Computed properties of Au2AgSn (Fm-3m)

Au2AgSn was built from Cu2NiSn (Fm-3m) by replacing Cu by Au, then replacing Ni by Pd, then replacing Pd by Ag.

Method
Structure relaxed by PBEsol in the program VASP. Relaxed separately: the machine-learned potential SevenNet-0.

Computing times, on virtual CPUs of a shared Intel Xeon server
Method | k-points | One run
PBEsol (VASP) | 10×10×10 | 34 s on 1 CPU
SevenNet-0 | n/a | under 1 s on 1 CPU
One run is the wall time to compute the 4-atom cell from scratch, at fixed geometry with those k-points, plus any analysis of its bands, orbitals and charges, which differs between methods.

A machine-learned potential finds that this structure, once disturbed, distorts and gains at least 21 meV per atom. The Fermi velocity is from interpolated bands, which at times puts it 10 to 20% too low. The density of states is a broadened average over interpolated bands, and can be 20% or more from the value at the Fermi level itself.

Properties
Property | Method and value
Formation energy (eV/atom) | PBEsol gives −0.080, SevenNet-0 gives −0.080
Volume per atom (Å³) | PBEsol gives 18.65, SevenNet-0 gives 19.88
Density of states at E_F (states/eV per atom) | PBEsol gives 0.24
Mean Fermi velocity (10⁵ m/s) | PBEsol gives 9.5

It has no band gap in PBEsol.

Stability
At 0 K, SevenNet-0 finds almost no stiffness against one strain.

Structure
The crystal is cubic (Fm-3m). Its primitive cell in POSCAR format:
Au2AgSn
1.0
0 3.3415 3.3415
3.3415 0 3.3415
3.3415 3.3415 0
Ag Au Sn
1 2 1
Direct
0.5 0.5 0.5
0.25 0.25 0.25
0.75 0.75 0.75
0 0 0